Relaxed structures: MgZn5O6

One point defect at a time was put into MgZn5O6: O vacancy (site 3 of 6); Zn vacancy (site 5 of 5). The perfect cell has 36 atoms. Its lattice was held, and the atoms relaxed.

MgZn5O6 (Cm), relaxed in PBE (VASP):
{"group": "Cm", "cell": {"a": 11.995, "b": 3.294, "c": 7.761, "beta": 104.58}, "sites": [["Mg", "2a", 0.0552, 0, 0.6136], ["O", "2a", 0.0159, 0.5, 0.1517], ["O", "2a", 0.0713, 0.5, 0.7593], ["O", "2a", 0.1805, 0, 0.4863], ["O", "2a", 0.2377, 0, 0.0948], ["O", "2a", 0.3498, 0.5, 0.8168], ["O", "2a", 0.4057, 0.5, 0.4302], ["Zn", "2a", 0.1114, 0, 0.2231], ["Zn", "2a", 0.2219, 0.5, 0.9433], ["Zn", "2a", 0.277, 0.5, 0.5531], ["Zn", "2a", 0.3884, 0, 0.2782], ["Zn", "2a", 0.4457, 0, 0.889]]}

A neutral O vacancy (site 3 of 6) in MgZn5O6 (Cm), 36-atom cell, relaxed in PBE (VASP):
35
Lattice="1.9626 0 -7.509 -5.9977 4.9409 -0.0073 5.9977 4.9409 0.0073" pbc="T T T"
O 4.577 3.309 -6.776
O -1.321 4.941 -6.785
O 4.577 6.573 -6.776
O 1.864 1.676 -6.36
O 1.864 8.206 -6.36
Zn 2.759 3.435 -5.869
Zn 2.759 6.447 -5.869
Zn -3.111 4.941 -5.839
Zn 0.267 4.941 -5.526
Zn 0.063 1.65 -5.429
Zn 0.063 8.232 -5.429
O 0.008 3.326 -4.314
O 5.987 4.941 -4.277
O 0.008 6.556 -4.314
O 3.163 3.299 -3.882
O -2.826 4.941 -3.862
O 3.163 6.582 -3.882
Zn -1.783 3.305 -3.375
Zn 4.199 4.941 -3.361
Zn -1.783 6.576 -3.375
Mg 1.412 3.304 -2.896
Mg -4.574 4.941 -2.91
Mg 1.412 6.578 -2.896
O 1.331 1.649 -1.806
O 1.292 4.941 -1.767
O 1.331 8.232 -1.806
O -1.429 3.318 -1.363
O 4.556 4.941 -1.369
O -1.429 6.563 -1.363
Zn -0.429 1.656 -0.829
Zn -0.429 8.226 -0.829
Zn -0.416 4.941 -0.657
Zn -3.227 3.285 -0.418
Zn 2.776 4.941 -0.424
Zn -3.227 6.597 -0.418

A neutral Zn vacancy (site 5 of 5) in MgZn5O6 (Cm), 36-atom cell, spin-polarized, relaxed in PBE (VASP):
35
Lattice="1.9626 0 -7.509 -5.9977 4.9409 -0.0073 5.9977 4.9409 0.0073" pbc="T T T"
O 4.621 3.295 -6.801
O -1.407 4.941 -6.781
O 4.621 6.587 -6.801
O 1.866 1.68 -6.393
O 1.848 4.941 -6.371
O 1.866 8.202 -6.393
Zn 2.877 3.317 -5.816
Zn -3.203 4.941 -5.801
Zn 2.877 6.565 -5.816
Zn 0.064 1.649 -5.418
Zn 0.059 4.941 -5.422
Zn 0.064 8.233 -5.418
O 6.244 4.941 -4.425
O -0.017 3.3 -4.282
O -0.017 6.582 -4.282
O 3.082 3.114 -3.921
O 3.082 6.768 -3.921
O -2.779 4.941 -3.843
Zn -1.787 3.271 -3.354
Zn -1.787 6.611 -3.354
Mg 1.425 3.296 -2.899
Mg -4.57 4.941 -2.894
Mg 1.425 6.586 -2.899
O 1.319 1.651 -1.793
O 1.321 4.941 -1.797
O 1.319 8.231 -1.793
O -1.449 3.302 -1.37
O -1.449 6.58 -1.37
O 4.596 4.941 -1.172
Zn -0.441 1.65 -0.852
Zn -0.441 8.232 -0.852
Zn -0.434 4.941 -0.831
Zn 2.784 4.941 -0.457
Zn -3.239 3.302 -0.418
Zn -3.239 6.58 -0.418
